Relaxed structures: In3Te

Films of In3Te with (001) faces were cut to different thicknesses. Each has the bulk's composition, and bare surfaces. The in-plane lattice was held at the bulk's, and all atoms relaxed.

The (001) surface of In3Te (Pnma), 6.5 Å film, relaxed in PBEsol:
16
Lattice="8.3009 0 0 0 8.2899 0 0 0 18.2772" pbc="T T F"
Te 4.15 2.072 6.628
In 8.299 6.217 6.746
In 2.105 4.212 7.573
In 6.193 4.212 7.575
In 2.105 8.222 7.573
In 6.193 8.223 7.575
Te 8.3 2.072 8.494
In 4.15 6.217 8.679
In 4.151 2.072 9.598
Te 0.001 6.217 9.783
In 2.107 0.067 10.702
In 6.196 0.067 10.704
In 2.107 4.078 10.702
In 6.196 4.077 10.704
In 0.002 2.072 11.531
Te 4.151 6.217 11.649

The (001) surface of In3Te (Pnma), 6.5 Å film, relaxed in r2SCAN:
16
Lattice="8.4333 0 0 0 8.4926 0 0 0 18.2772" pbc="T T F"
Te 4.216 2.123 6.654
In 8.431 6.369 6.801
In 2.136 4.308 7.568
In 6.294 4.307 7.57
In 2.136 8.431 7.568
In 6.294 8.432 7.57
Te -0.001 2.123 8.406
In 4.216 6.369 8.642
In 4.218 2.123 9.635
Te 0.001 6.369 9.872
In 2.139 0.061 10.707
In 6.297 0.061 10.709
In 2.139 4.186 10.707
In 6.297 4.185 10.709
In 0.002 2.123 11.476
Te 4.217 6.369 11.623

The (001) surface of In3Te (Pnma), 9.7 Å film, relaxed in r2SCAN:
24
Lattice="8.4333 0 0 0 8.4926 0 0 0 21.5044" pbc="T T F"
Te 4.225 2.123 6.721
In 0.009 6.369 6.721
In 2.111 4.255 7.603
In 6.34 4.255 7.602
In 2.111 8.484 7.603
In 6.34 8.484 7.602
Te 0.008 2.123 8.186
In 4.225 6.369 8.471
In 4.225 2.123 9.682
Te 0.008 6.369 9.894
In 2.117 0.176 10.753
In 6.334 0.176 10.752
In 2.117 4.071 10.753
In 6.334 4.071 10.752
Te 4.225 6.369 11.61
In 0.009 2.123 11.822
In 0.009 6.369 13.034
Te 4.225 2.123 13.319
In 2.123 4.255 13.903
In 6.327 4.255 13.902
In 2.123 8.484 13.903
In 6.327 8.484 13.902
Te 0.008 2.123 14.783
In 4.226 6.369 14.783

The (001) surface of In3Te (Pnma), 12.9 Å film, relaxed in PBEsol:
32
Lattice="8.3009 0 0 0 8.2899 0 0 0 24.7317" pbc="T T F"
Te 4.157 2.072 6.636
In 0.005 6.217 6.759
In 2.094 4.172 7.606
In 6.219 4.172 7.612
In 2.094 8.263 7.606
In 6.219 8.263 7.612
Te 0.006 2.072 8.403
In 4.155 6.217 8.624
In 4.156 2.072 9.623
Te 0.006 6.217 9.883
In 2.102 0.112 10.775
In 6.207 0.11 10.78
In 2.102 4.033 10.775
In 6.207 4.035 10.78
Te 4.151 6.217 11.62
In 0.004 2.072 11.699
In 8.297 6.217 13.033
Te 4.149 2.072 13.111
In 2.094 4.255 13.951
In 6.199 4.257 13.957
In 2.094 8.179 13.951
In 6.199 8.178 13.957
Te 8.295 2.072 14.849
In 4.145 6.217 15.109
In 4.146 2.072 16.108
Te 8.295 6.217 16.328
In 2.082 0.027 17.12
In 6.207 0.027 17.125
In 2.082 4.118 17.12
In 6.207 4.118 17.125
In 8.296 2.072 17.973
Te 4.144 6.217 18.096

The (001) surface of In3Te (Pnma), 12.9 Å film, relaxed in r2SCAN:
32
Lattice="8.4333 0 0 0 8.4926 0 0 0 24.7317" pbc="T T F"
Te 4.217 2.123 6.73
In 0 6.369 6.83
In 2.114 4.252 7.633
In 6.32 4.252 7.637
In 2.114 8.487 7.633
In 6.32 8.487 7.637
Te 0.001 2.123 8.206
In 4.215 6.369 8.404
In 4.218 2.123 9.726
Te 0.001 6.369 9.977
In 2.128 0.091 10.795
In 6.307 0.091 10.798
In 2.128 4.155 10.795
In 6.307 4.155 10.798
Te 4.217 6.369 11.397
In 0.001 2.123 11.562
In 8.432 6.369 13.17
Te 4.216 2.123 13.335
In 2.126 4.338 13.934
In 6.306 4.338 13.937
In 2.126 8.401 13.934
In 6.306 8.401 13.937
Te -0.001 2.123 14.755
In 4.216 6.369 15.005
In 4.218 2.123 16.328
Te -0.001 6.369 16.525
In 2.114 0.006 17.094
In 6.319 0.006 17.099
In 2.114 4.24 17.094
In 6.319 4.241 17.099
In 0 2.123 17.902
Te 4.217 6.369 18.002

The (001) surface of In3Te (Pnma), 16.1 Å film, relaxed in PBEsol:
40
Lattice="8.3009 0 0 0 8.2899 0 0 0 27.9589" pbc="T T F"
Te 4.15 2.072 6.672
In 0.031 6.217 6.655
In 6.246 4.177 7.544
In 6.246 8.258 7.544
In 2.073 4.18 7.649
In 2.073 8.254 7.649
Te 8.291 2.072 8.378
In 4.186 6.217 8.623
In 4.121 2.072 9.631
Te 8.291 6.217 9.774
In 6.216 0.132 10.71
In 6.216 4.012 10.71
In 2.08 0.121 10.827
In 2.08 4.024 10.827
Te 4.151 6.217 11.637
In 8.284 2.072 11.764
In 0.053 6.217 12.916
Te 4.142 2.072 13.186
In 6.241 4.237 13.902
In 6.241 8.198 13.902
In 2.091 4.237 14.057
In 2.091 8.198 14.057
Te 8.292 2.072 14.773
In 4.204 6.217 15.042
In 4.134 2.072 16.195
Te 0.001 6.217 16.322
In 6.23 0.121 17.132
In 6.23 4.024 17.132
In 2.065 0.132 17.249
In 2.065 4.012 17.249
Te 4.141 6.217 18.185
In 8.272 2.072 18.328
In 0.035 6.217 19.336
Te 4.141 2.072 19.581
In 6.223 4.18 20.31
In 6.223 8.254 20.31
In 2.096 4.177 20.415
In 2.096 8.258 20.415
Te -0.001 2.072 21.286
In 4.182 6.217 21.303

The (001) surface of In3Te (Pnma), 16.1 Å film, relaxed in r2SCAN:
40
Lattice="8.4333 0 0 0 8.4926 0 0 0 27.9589" pbc="T T F"
Te 4.226 2.123 6.675
In 0.025 6.369 6.794
In 2.12 0 7.639
In 2.12 4.247 7.639
In 6.337 4.249 7.592
In 6.337 8.49 7.592
Te 0.007 2.123 8.125
In 4.235 6.369 8.391
In 4.209 2.123 9.653
Te 8.432 6.369 9.943
In 2.119 0.125 10.807
In 6.315 0.127 10.757
In 2.119 4.122 10.807
In 6.315 4.12 10.757
Te 4.215 6.369 11.41
In 8.427 2.123 11.635
In 0.014 6.369 13.091
Te 4.211 2.123 13.316
In 6.327 4.307 13.949
In 6.327 8.432 13.949
In 2.11 4.307 14.01
In 2.11 8.432 14.01
Te 8.428 2.123 14.643
In 4.23 6.369 14.867
In 4.21 2.123 16.324
Te 8.432 6.369 16.549
In 2.098 0.127 17.202
In 6.335 0.125 17.152
In 2.098 4.12 17.202
In 6.335 4.122 17.152
Te 4.216 6.369 18.016
In 8.426 2.123 18.306
In 0.018 6.369 19.568
Te 4.223 2.123 19.834
In 6.337 0 20.32
In 6.337 4.247 20.32
In 2.12 4.249 20.367
In 2.12 8.49 20.367
In 4.241 6.369 21.164
Te 0.009 2.123 21.284
